Relaxed structures: MoS2

Biaxial strain was applied to MoS2 in the (0001) plane. Positive strain is tensile. The atoms and the rest of the lattice relaxed, so that the only stress is the imposed one.

MoS2 (R3m), -2% biaxial strain in the (0001) plane, relaxed in PBE+D3(BJ) (VASP):
{"group": "R3m", "cell": {"a": 3.089, "c": 18.155}, "sites": [["Mo", "3a", 0, 0, 0.0003], ["S", "3a", 0, 0, 0.5796], ["S", "3a", 0, 0, 0.7542]]}

MoS2 (R3m), -3% biaxial strain in the (0001) plane, relaxed in PBE+D3(BJ) (VASP):
{"group": "R3m", "cell": {"a": 3.057, "c": 18.257}, "sites": [["Mo", "3a", 0, 0, 0.9997], ["S", "3a", 0, 0, 0.2457], ["S", "3a", 0, 0, 0.4206]]}

MoS2 (R3m), -3% biaxial strain in the (0001) plane, other dimensions held, relaxed in PBE+D3(BJ) (VASP):
{"group": "R3m", "cell": {"a": 3.057, "c": 17.96}, "sites": [["Mo", "3a", 0, 0, 0.9997], ["S", "3a", 0, 0, 0.2444], ["S", "3a", 0, 0, 0.4219]]}
